Relaxed structures: W4S5Se3

In W4S5Se3, one W atom in 12 (site 2 of 4) was replaced by V or Mo. All runs used one cell of 36 atoms, in which the atoms and the lattice relaxed.

V substituting for W (site 2 of 4) in W4S5Se3 (P3m1), 1 in 12, spin-polarized, relaxed in PBE+D3(BJ) (GPAW):
{"group": "P31m", "cell": {"a": 5.544, "c": 24.594}, "sites": [["S", "1a", 0, 0, 0.3139], ["S", "1a", 0, 0, 0.4405], ["S", "1a", 0, 0, 0.8068], ["S", "2b", "1/3", "2/3", 0.3139], ["S", "2b", "1/3", "2/3", 0.4406], ["S", "2b", "1/3", "2/3", 0.8067], ["S", "3c", 0, 0.6667, 0.1959], ["S", "3c", 0, 0.6734, 0.5568], ["Se", "1a", 0, 0, 0.9397], ["Se", "2b", "1/3", "2/3", 0.9397], ["Se", "3c", 0, 0.6667, 0.063], ["Se", "3c", 0, 0.6729, 0.6862], ["V", "1a", 0, 0, 0.6175], ["W", "1a", 0, 0, 0.1331], ["W", "2b", "1/3", "2/3", 0.1331], ["W", "2b", "1/3", "2/3", 0.6172], ["W", "3c", 0, 0.6665, 0.8696], ["W", "3c", 0, 0.6666, 0.3773]]}

Mo substituting for W (site 2 of 4) in W4S5Se3 (P3m1), 1 in 12, relaxed in PBE+D3(BJ) (GPAW):
{"group": "P31m", "cell": {"a": 5.539, "c": 24.733}, "sites": [["Mo", "1a", 0, 0, 0.6189], ["S", "1a", 0, 0, 0.3127], ["S", "1a", 0, 0, 0.4389], ["S", "1a", 0, 0, 0.808], ["S", "2b", "1/3", "2/3", 0.3127], ["S", "2b", "1/3", "2/3", 0.4389], ["S", "2b", "1/3", "2/3", 0.8079], ["S", "3c", 0, 0.6663, 0.5563], ["S", "3c", 0, 0.6667, 0.1952], ["Se", "1a", 0, 0, 0.9403], ["Se", "2b", "1/3", "2/3", 0.9403], ["Se", "3c", 0, "2/3", 0.0628], ["Se", "3c", 0, 0.667, 0.6883], ["W", "1a", 0, 0, 0.1325], ["W", "2b", "1/3", "2/3", 0.1325], ["W", "2b", "1/3", "2/3", 0.6186], ["W", "3c", 0, 0.6667, 0.8705], ["W", "3c", 0, 0.6667, 0.3758]]}
